Relaxed structures: CuAs2

Films of CuAs2 with (100) faces were cut to different thicknesses. Each has the bulk's composition, and bare surfaces. The in-plane lattice was held at the bulk's, and all atoms relaxed.

CuAs2 (Pnnm), relaxed in PBE (VASP):
{"group": "Pnnm", "cell": {"a": 4.743, "b": 6.047, "c": 3.855}, "sites": [["As", "4g", 0.2092, 0.3739, 0], ["Cu", "2a", 0, 0, 0]]}

The (100) surface of CuAs2 (Pnnm), 4.7 Å film, relaxed in PBE (VASP):
6
Lattice="6.0468 0 0 0 3.8553 0 0 0 17.357" pbc="T T F"
As 2.156 0 6.593
Cu 0.107 0 7.756
As 3.784 0 8.287
As 0.761 1.928 9.07
Cu 3.13 1.928 9.601
As 5.179 1.928 10.764

The (100) surface of CuAs2 (Pnnm), 7.1 Å film, relaxed in PBE (VASP):
9
Lattice="6.0468 0 0 0 3.8553 0 0 0 19.7305" pbc="T T F"
As 2.384 0 6.563
Cu 0.011 0 7.55
As 1.385 1.928 8.007
As 3.935 0 8.507
Cu 3.023 1.928 9.865
As 2.112 0 11.224
As 4.662 1.928 11.723
Cu 6.036 0 12.181
As 3.662 0 13.167

The (100) surface of CuAs2 (Pnnm), 9.5 Å film, relaxed in PBE (VASP):
12
Lattice="6.0468 0 0 0 3.8553 0 0 0 22.104" pbc="T T F"
As 1.915 0 6.812
Cu 5.824 0 7.869
As 1.159 1.928 8.528
As 3.631 0 8.663
Cu 3.128 1.928 10.108
As 5.508 1.928 10.594
As 2.484 0 11.51
Cu 0.104 0 11.996
As 0.607 1.928 13.441
As 4.182 0 13.576
Cu 2.801 1.928 14.235
As 4.939 1.928 15.292

The (100) surface of CuAs2 (Pnnm), 11.9 Å film, relaxed in PBE (VASP):
15
Lattice="6.0468 0 0 0 3.8553 0 0 0 24.4775" pbc="T T F"
As 1.834 0 6.76
Cu 5.743 0 7.781
As 0.98 1.928 8.499
As 3.577 0 8.553
Cu 3.012 1.928 9.97
As 5.296 1.928 10.839
As 2.237 0 11.299
Cu 0 0 12.239
As 3.81 0 13.178
As 0.751 1.928 13.639
Cu 3.035 1.928 14.508
As 2.47 0 15.924
As 5.067 1.928 15.979
Cu 0.304 0 16.696
As 4.213 0 17.717
